Relaxed structures: Y2OBr2

One point defect at a time was put into a sheet of Y2OBr2: O vacancy; Y vacancy (13-fold site); Br vacancy (4-fold site). The perfect cell has 20 atoms. Its lattice was held, and the atoms relaxed.

A sheet of Y2OBr2, relaxed in r2SCAN:
20
Lattice="6.6669 3.9062 0 -6.6669 3.9062 0 0 0 19.8436" pbc="T T F"
Br 1.135 1.953 6.542
Br 1.135 5.859 6.542
Br -2.227 3.906 6.663
Br 4.44 3.906 6.663
Y -4.515 3.906 8.44
Y 2.151 3.906 8.44
Y -1.043 1.953 8.537
Y -1.043 5.859 8.537
O -6.636 3.906 9.087
O 0.031 3.906 9.087
O -1.135 1.953 10.756
O -1.135 5.859 10.756
Y -0.06 3.906 11.307
Y 6.606 3.906 11.307
Y -3.255 1.953 11.404
Y -3.255 5.859 11.404
Br 1.123 1.953 13.181
Br 1.123 5.859 13.181
Br -2.238 3.906 13.302
Br 4.429 3.906 13.302

A sheet of Y2OBr2, relaxed in PBEsol:
20
Lattice="6.5906 3.8491 0 -6.5906 3.8491 0 0 0 19.8436" pbc="T T F"
Br 1.118 1.925 6.543
Br 1.118 5.774 6.543
Br -2.203 3.849 6.683
Br 4.387 3.849 6.683
Y -4.462 3.849 8.447
Y 2.129 3.849 8.447
Y -1.014 1.925 8.544
Y -1.014 5.774 8.544
O -6.553 3.849 9.093
O 0.038 3.849 9.093
O -1.129 1.925 10.751
O -1.129 5.774 10.751
Y -0.077 3.849 11.299
Y 6.514 3.849 11.299
Y -3.22 1.925 11.396
Y -3.22 5.774 11.396
Br 1.112 1.925 13.16
Br 1.112 5.774 13.16
Br -2.209 3.849 13.301
Br 4.382 3.849 13.301

A sheet of Y2OBr2, relaxed in r2SCAN+D3(BJ)-ATM:
20
Lattice="6.6455 3.8895 0 -6.6455 3.8895 0 0 0 19.8436" pbc="T T F"
Br 1.129 1.945 6.542
Br 1.129 5.834 6.542
Br -2.221 3.889 6.662
Br 4.425 3.889 6.662
Y -4.498 3.889 8.442
Y 2.147 3.889 8.442
Y -1.042 1.945 8.536
Y -1.042 5.834 8.536
O -6.615 3.889 9.088
O 0.031 3.889 9.088
O -1.131 1.945 10.756
O -1.131 5.834 10.756
Y -0.059 3.889 11.307
Y 6.587 3.889 11.307
Y -3.247 1.945 11.402
Y -3.247 5.834 11.402
Br 1.12 1.945 13.182
Br 1.12 5.834 13.182
Br -2.229 3.889 13.302
Br 4.417 3.889 13.302

A neutral O vacancy in a sheet of Y2OBr2, 20-atom cell, relaxed in r2SCAN:
19
Lattice="6.6669 3.9062 0 -6.6669 3.9062 0 0 0 19.8436" pbc="T T F"
Br 1.137 1.953 6.532
Br 1.172 5.859 6.538
Br -2.231 3.893 6.669
Br 4.436 3.919 6.669
Y -1.003 1.953 8.532
Y -4.502 3.915 8.473
Y 2.165 3.897 8.473
Y -1.021 5.859 8.467
O 0.039 3.955 9.095
O 0.039 7.764 9.095
O -1.13 1.953 10.73
Y -0.047 0.069 11.281
Y -0.047 3.838 11.281
Y -3.237 1.953 11.394
Y 3.309 1.953 11.48
Br 1.079 5.859 13.072
Br 1.074 1.953 13.286
Br -2.226 3.926 13.304
Br 4.441 3.886 13.304

A neutral O vacancy in a sheet of Y2OBr2, 20-atom cell, relaxed in PBEsol:
19
Lattice="6.5906 3.8491 0 -6.5906 3.8491 0 0 0 19.8436" pbc="T T F"
Br 1.128 1.925 6.547
Br 1.161 5.774 6.555
Br -2.207 3.83 6.683
Br 4.384 3.868 6.683
Y -0.982 1.925 8.545
Y 2.146 3.841 8.484
Y -4.444 3.857 8.484
Y -1.008 5.774 8.467
O 0.042 3.895 9.107
O 0.042 7.652 9.107
O -1.122 1.925 10.728
Y -0.054 0.06 11.276
Y -0.054 3.789 11.276
Y -3.206 1.925 11.389
Y 3.267 1.925 11.447
Br 1.064 5.774 13.07
Br 1.064 1.925 13.26
Br 4.387 3.82 13.285
Br -2.204 3.878 13.285

A neutral O vacancy in a sheet of Y2OBr2, 20-atom cell, relaxed in r2SCAN+D3(BJ)-ATM:
19
Lattice="6.6455 3.8895 0 -6.6455 3.8895 0 0 0 19.8436" pbc="T T F"
Br 1.133 1.945 6.537
Br 1.167 5.834 6.541
Br -2.224 3.877 6.667
Br 4.421 3.902 6.667
Y -1.005 1.945 8.533
Y -4.484 3.897 8.476
Y 2.162 3.882 8.476
Y -1.023 5.834 8.47
O 0.039 3.936 9.095
O 0.039 7.732 9.095
O -1.125 1.945 10.732
Y -0.046 0.064 11.28
Y -0.046 3.825 11.28
Y -3.23 1.945 11.39
Y 3.301 1.945 11.475
Br 1.077 5.834 13.078
Br 1.073 1.945 13.282
Br -2.219 3.909 13.301
Br 4.427 3.87 13.301

A neutral Br vacancy (4-fold site) in a sheet of Y2OBr2, 20-atom cell, relaxed in r2SCAN:
19
Lattice="6.6669 3.9062 0 -6.6669 3.9062 0 0 0 19.8436" pbc="T T F"
Br 1.108 1.953 6.551
Br 1.168 5.859 6.565
Br -2.238 3.879 6.657
Br 4.429 3.934 6.657
Y 2.167 3.861 8.463
Y -4.5 3.951 8.463
Y -1.047 5.859 8.488
Y -1.048 1.953 8.576
O -6.644 3.908 9.071
O 0.023 3.904 9.071
O -1.118 5.859 10.719
O -1.08 1.953 10.864
Y -0.096 3.923 11.25
Y 6.571 3.889 11.25
Y -3.22 5.859 11.299
Y -3.247 1.953 11.454
Br 1.096 5.859 13.187
Br 4.424 3.862 13.318
Br -2.242 3.95 13.318

A neutral Br vacancy (4-fold site) in a sheet of Y2OBr2, 20-atom cell, relaxed in PBEsol:
19
Lattice="6.5906 3.8491 0 -6.5906 3.8491 0 0 0 19.8436" pbc="T T F"
Br 1.102 1.925 6.569
Br 1.151 5.774 6.561
Br -2.213 3.822 6.674
Br 4.378 3.876 6.674
Y 2.15 3.823 8.476
Y -4.441 3.875 8.476
Y -1.021 5.774 8.49
Y -1.025 1.925 8.582
O 0.029 3.844 9.076
O -6.561 3.854 9.076
O -1.121 5.774 10.709
O -1.056 1.925 10.862
Y 6.486 3.819 11.244
Y -0.105 3.879 11.244
Y -3.19 5.774 11.299
Y -3.221 1.925 11.428
Br 1.082 5.774 13.172
Br 4.369 3.805 13.304
Br -2.222 3.893 13.304

A neutral Br vacancy (4-fold site) in a sheet of Y2OBr2, 20-atom cell, relaxed in r2SCAN+D3(BJ)-ATM:
19
Lattice="6.6455 3.8895 0 -6.6455 3.8895 0 0 0 19.8436" pbc="T T F"
Br 1.106 1.945 6.554
Br 1.161 5.834 6.563
Br -2.231 3.864 6.654
Br 4.415 3.915 6.654
Y -4.483 3.928 8.465
Y 2.162 3.851 8.465
Y -1.046 5.834 8.49
Y -1.049 1.945 8.574
O -6.623 3.893 9.071
O 0.023 3.885 9.071
O -1.116 5.834 10.721
O -1.078 1.945 10.861
Y -0.088 3.907 11.251
Y 6.557 3.872 11.251
Y -3.213 5.834 11.304
Y -3.243 1.945 11.445
Br 1.094 5.834 13.192
Br 4.412 3.849 13.316
Br -2.234 3.93 13.316
